Monoclinic Ag7AuGa2Sb from first principles

Ag7AuGa2Sb was derived from Au8Ga2Sb (C2/m) by replacing 87.5% of the Au by Ag in an ordered pattern.

Structure relaxed by PBEsol in the program VASP. Relaxed separately: the hybrid HSE06 (our DFT code), the machine-learned potential MACE-MPA-0 and r2SCAN (our DFT code).

Computing times, on virtual CPUs of a shared AMD EPYC server
Method | k-points | One run
PBEsol (VASP) | 9×5×9 | not given
r2SCAN (our DFT code) | 9×5×9 | 1.7 min on 2 CPUs
HSE06 (our DFT code) | 9×5×9 | 4.5 min on 16 CPUs
MACE-MPA-0 | n/a | under 1 s on 1 CPU
One run is the wall time to compute the 11-atom cell from scratch, at fixed geometry with those k-points, plus any analysis of its bands, orbitals and charges, which differs between methods.

HSE06 tends to make a metal's bands too wide and its moments too large, so a GGA is often nearer to measurement. The density of states is a broadened average over interpolated bands, and can be 20% or more from the value at the Fermi level itself.

The crystal is monoclinic, Cm (No. 8), with a = 14.647 Å, b = 4.068 Å, c = 6.647 Å, β = 106.9°. Its sites are Ga 2a (0.7236, 0, 0.651), 2a (0.2790, 0, 0.353); Sb 2a (0.0005, 0, 0.997); Au 2a (0.8980, 0, 0.533); Ag 2a (0.0980, 0, 0.465), 2a (0.8169, 0, 0.084), 2a (0.1830, 0, 0.915), 2a (0.6464, 0, 0.207), 2a (0.3542, 0, 0.800), 2a (0.5451, 0, 0.718), 2a (0.4554, 0, 0.276).

Formation energy (eV/atom): PBEsol gives −0.026, HSE06 gives −0.017, MACE-MPA-0 gives −0.024, r2SCAN gives 0.021
Volume per atom (Å³): PBEsol gives 17.22, HSE06 gives 18.09, MACE-MPA-0 gives 18.47, r2SCAN gives 17.85
Bulk modulus (GPa): MACE-MPA-0 gives 73, r2SCAN gives 92
Density of states within 0.4 eV of E_F (states/eV per atom): PBEsol gives 0.31, HSE06 gives 0.26, r2SCAN gives 0.29

It has no band gap in PBEsol. It has none in HSE06 either.

At 0 K, r2SCAN finds no imaginary vibration at the zone centre. Its PBEsol energy of mixing from Au8Ga2Sb and Ag8Ga2Sb in the C2/m structure is −11 meV/atom.